Relaxed structures: K2FeC4O4

One point defect at a time was put into K2FeC4O4: K vacancy; C interstitial. The perfect cell has 44 atoms. Its lattice was held, and the atoms relaxed.

A neutral K vacancy in K2FeC4O4 (Fddd), 44-atom cell, spin-polarized, relaxed in r2SCAN:
43
Lattice="5.54 0 0 2.77 -5.7541 0 0 0 -22.9389" pbc="T T T"
Fe 2.77 0 -22.907
C 6.64 -4.894 -21.892
C 1.67 -0.86 -21.892
K 4.155 -2.877 -21.291
O 7.434 -4.363 -21.191
O 0.876 -1.391 -21.191
O 5.029 -4.254 -18.907
O 3.281 -1.5 -18.907
K 0 0 -18.925
C 5.825 -3.727 -18.208
C 2.485 -2.027 -18.208
Fe 1.385 -2.877 -17.179
C 2.489 -3.723 -16.153
C 5.821 -2.031 -16.153
K 2.77 0 -15.648
O 3.282 -4.242 -15.442
O 5.028 -1.512 -15.442
O 6.443 -4.441 -13.284
O 1.867 -1.313 -13.284
K 4.155 -2.877 -13.077
C 7.233 -4.96 -12.585
C 1.077 -0.794 -12.585
Fe 0 0 -11.48
C 3.911 -4.827 -10.481
C 4.399 -0.927 -10.481
O 4.729 -4.269 -9.878
O 3.581 -1.485 -9.878
K 2.77 0 -7.547
O 2.272 -4.34 -7.356
O 6.038 -1.414 -7.356
C 3.053 -3.756 -6.702
C 5.257 -1.998 -6.702
Fe 4.155 -2.877 -5.682
C 5.26 -3.724 -4.661
C 3.05 -2.031 -4.661
K 0 0 -4.102
O 6.048 -4.257 -3.955
O 2.262 -1.498 -3.955
O 3.644 -4.384 -1.702
K 1.385 -2.877 -1.686
O 4.666 -1.37 -1.702
C 4.438 -4.908 -0.999
C 3.872 -0.846 -0.999

A neutral K vacancy in K2FeC4O4 (Fddd), 44-atom cell, spin-polarized, relaxed in PBEsol:
43
Lattice="5.5662 0 0 2.7831 -5.6821 0 0 0 -23.1498" pbc="T T T"
Fe 2.783 0 -23.111
C 6.675 -4.838 -22.09
C 1.674 -0.844 -22.09
K 4.175 -2.841 -21.49
O 7.483 -4.323 -21.384
O 0.867 -1.359 -21.384
O 5.042 -4.194 -19.117
O 3.307 -1.488 -19.117
K 0 0 -19.075
C 5.849 -3.68 -18.412
C 2.5 -2.002 -18.412
Fe 1.392 -2.841 -17.385
C 2.502 -3.672 -16.352
C 5.847 -2.01 -16.352
K 2.783 0 -15.847
O 3.306 -4.176 -15.635
O 5.043 -1.506 -15.635
O 6.444 -4.381 -13.496
O 1.906 -1.301 -13.496
K 4.175 -2.841 -13.209
C 7.226 -4.924 -12.794
C 1.123 -0.758 -12.794
Fe 0 0 -11.719
C 3.882 -4.868 -10.614
C 4.468 -0.814 -10.614
O 4.623 -4.339 -9.883
O 3.726 -1.343 -9.883
K 2.783 0 -7.606
O 2.261 -4.28 -7.34
O 6.089 -1.402 -7.34
C 3.058 -3.705 -6.689
C 5.291 -1.977 -6.689
Fe 4.175 -2.841 -5.672
C 5.288 -3.664 -4.639
C 3.061 -2.018 -4.639
K 0 0 -4.102
O 6.086 -4.183 -3.927
O 2.263 -1.499 -3.927
O 3.651 -4.337 -1.7
O 4.699 -1.345 -1.7
K 1.392 -2.841 -1.622
C 4.456 -4.847 -0.992
C 3.893 -0.835 -0.992

A neutral K vacancy in K2FeC4O4 (Fddd), 44-atom cell, spin-polarized, relaxed in r2SCAN+rVV10:
43
Lattice="5.5218 0 0 2.7609 -5.6765 0 0 0 -22.5784" pbc="T T T"
Fe 2.761 0 -22.557
C 6.622 -4.822 -21.538
C 1.661 -0.855 -21.538
K 4.141 -2.838 -20.976
O 7.416 -4.294 -20.834
O 0.866 -1.383 -20.834
O 5.006 -4.204 -18.626
O 3.277 -1.472 -18.626
K 0 0 -18.597
C 5.802 -3.682 -17.924
C 2.481 -1.995 -17.924
Fe 1.38 -2.838 -16.891
C 2.485 -3.68 -15.863
C 5.797 -1.997 -15.863
K 2.761 0 -15.386
O 3.28 -4.195 -15.151
O 5.003 -1.482 -15.151
O 6.422 -4.368 -13.054
O 1.86 -1.309 -13.054
K 4.141 -2.838 -12.819
C 7.21 -4.883 -12.35
C 1.073 -0.793 -12.35
Fe 0 0 -11.24
C 3.921 -4.747 -10.26
C 4.362 -0.929 -10.26
O 4.761 -4.182 -9.694
O 3.522 -1.494 -9.694
K 2.761 0 -7.387
O 2.267 -4.267 -7.346
O 6.015 -1.41 -7.346
C 3.043 -3.7 -6.671
C 5.24 -1.977 -6.671
Fe 4.141 -2.838 -5.634
C 5.247 -3.686 -4.615
C 3.036 -1.991 -4.615
K 0 0 -4.074
O 6.038 -4.215 -3.908
O 2.245 -1.461 -3.908
O 3.625 -4.315 -1.716
K 1.38 -2.838 -1.667
O 4.658 -1.361 -1.716
C 4.419 -4.835 -1.012
C 3.864 -0.841 -1.012

A neutral C interstitial in K2FeC4O4 (Fddd), 44-atom cell, relaxed in r2SCAN:
45
Lattice="5.54 0 0 2.77 -5.7541 0 0 0 -22.9389" pbc="T T T"
Fe 5.666 -5.672 -22.833
C 6.747 -4.731 -21.868
C 1.768 -0.695 -21.784
O 7.532 -4.159 -21.19
K 4.333 -2.824 -21.194
O 0.953 -1.193 -21.087
O 5.035 -4.311 -18.894
O 3.307 -1.525 -18.912
K 8.264 -5.692 -18.84
C 5.821 -3.756 -18.204
C 2.492 -2.041 -18.227
Fe 6.918 -2.877 -17.204
C 2.491 -3.714 -16.181
C 5.821 -1.999 -16.204
K 2.724 -0.063 -15.568
O 3.306 -4.229 -15.496
O 5.034 -1.443 -15.514
O 6.494 -4.562 -13.321
K 4.334 -2.931 -13.215
O 1.994 -1.597 -13.219
C 7.309 -5.061 -12.625
C 1.208 -1.024 -12.541
Fe 0.127 -0.084 -11.576
C 4.008 -4.846 -10.72
C 4.554 -0.802 -10.454
O 4.791 -4.157 -10.153
K 1.671 -2.985 -9.968
O 3.729 -1.196 -9.705
O 5.99 -1.878 -7.76
K 5.103 -5.529 -7.71
O 2.441 -4.355 -7.683
C 5.321 -2.407 -6.947
C 2.815 -3.675 -6.719
C 2.263 -2.879 -5.734
Fe 4.192 -2.877 -5.735
C 2.815 -2.08 -4.75
C 5.321 -3.345 -4.522
O 2.443 -1.4 -3.786
K 5.1 -0.223 -3.759
O 5.988 -3.872 -3.707
O 3.729 -4.557 -1.764
K 1.67 -2.768 -1.501
O 4.791 -1.595 -1.319
C 4.553 -4.953 -1.016
C 4.007 -0.909 -0.751

A neutral C interstitial in K2FeC4O4 (Fddd), 44-atom cell, relaxed in PBEsol:
45
Lattice="5.5662 0 0 2.7831 -5.6821 0 0 0 -23.1498" pbc="T T T"
Fe 5.663 -5.593 -23.035
C 6.757 -4.682 -22.054
C 1.753 -0.689 -21.986
O 7.561 -4.144 -21.361
K 4.314 -2.778 -21.406
O 0.937 -1.185 -21.279
O 5.079 -4.201 -19.089
O 3.356 -1.482 -19.075
K 2.795 -5.624 -18.99
C 5.884 -3.683 -18.383
C 2.541 -1.998 -18.382
Fe 1.428 -2.841 -17.363
C 2.54 -3.684 -16.344
C 5.884 -1.999 -16.343
O 3.355 -4.201 -15.65
K 2.795 -0.058 -15.736
O 5.079 -1.481 -15.637
O 6.502 -4.496 -13.446
O 1.994 -1.537 -13.366
K 4.312 -2.904 -13.32
C 7.318 -4.993 -12.74
C 1.19 -1 -12.673
Fe 0.096 -0.089 -11.691
C 4.003 -4.809 -10.817
C 4.549 -0.809 -10.571
O 4.81 -4.157 -10.229
K 1.64 -2.957 -10.067
O 3.724 -1.202 -9.814
K 5.106 -5.454 -7.783
O 2.485 -4.263 -7.786
O 6.029 -1.861 -7.818
C 5.353 -2.387 -7
C 2.84 -3.607 -6.798
C 2.292 -2.84 -5.786
Fe 4.221 -2.841 -5.786
C 2.841 -2.074 -4.774
C 5.353 -3.295 -4.572
O 6.028 -3.822 -3.754
O 2.487 -1.418 -3.785
K 5.106 -0.227 -3.791
O 3.723 -4.481 -1.763
K 1.641 -2.725 -1.507
O 4.811 -1.527 -1.345
C 4.549 -4.873 -1.006
C 4.004 -0.874 -0.759

A neutral C interstitial in K2FeC4O4 (Fddd), 44-atom cell, relaxed in r2SCAN+rVV10:
45
Lattice="5.5218 0 0 2.7609 -5.6765 0 0 0 -22.5784" pbc="T T T"
Fe 5.659 -5.579 -22.482
C 6.741 -4.654 -21.506
C 1.77 -0.686 -21.44
K 4.323 -2.778 -20.886
O 2.005 -4.089 -20.821
O 0.949 -1.187 -20.752
O 5.004 -4.276 -18.621
O 3.3 -1.503 -18.641
K 8.232 -5.623 -18.526
C 2.48 -2.011 -17.958
C 5.789 -3.717 -17.932
Fe 6.885 -2.838 -16.932
C 2.481 -3.665 -15.908
C 5.79 -1.958 -15.932
K 2.711 -0.055 -15.338
O 3.303 -4.172 -15.226
O 5.006 -1.399 -15.243
O 6.477 -4.493 -13.114
K 4.331 -2.9 -12.979
O 2.011 -1.591 -13.042
C 7.298 -4.994 -12.425
C 1.226 -1.026 -12.358
Fe 0.143 -0.1 -11.382
C 4.011 -4.797 -10.508
C 4.545 -0.819 -10.269
O 4.79 -4.114 -9.927
K 1.672 -2.963 -9.82
O 3.713 -1.211 -9.529
O 5.964 -1.855 -7.664
O 2.397 -4.371 -7.553
K 5.127 -5.501 -7.527
C 5.285 -2.377 -6.855
C 2.777 -3.664 -6.612
C 2.223 -2.838 -5.648
Fe 4.148 -2.838 -5.647
C 2.778 -2.013 -4.683
C 5.286 -3.298 -4.438
K 5.131 -0.173 -3.767
O 2.398 -1.307 -3.741
O 5.965 -3.819 -3.63
O 3.71 -4.464 -1.759
K 1.667 -2.713 -1.471
O 4.787 -1.556 -1.366
C 4.541 -4.859 -1.017
C 4.006 -0.879 -0.782
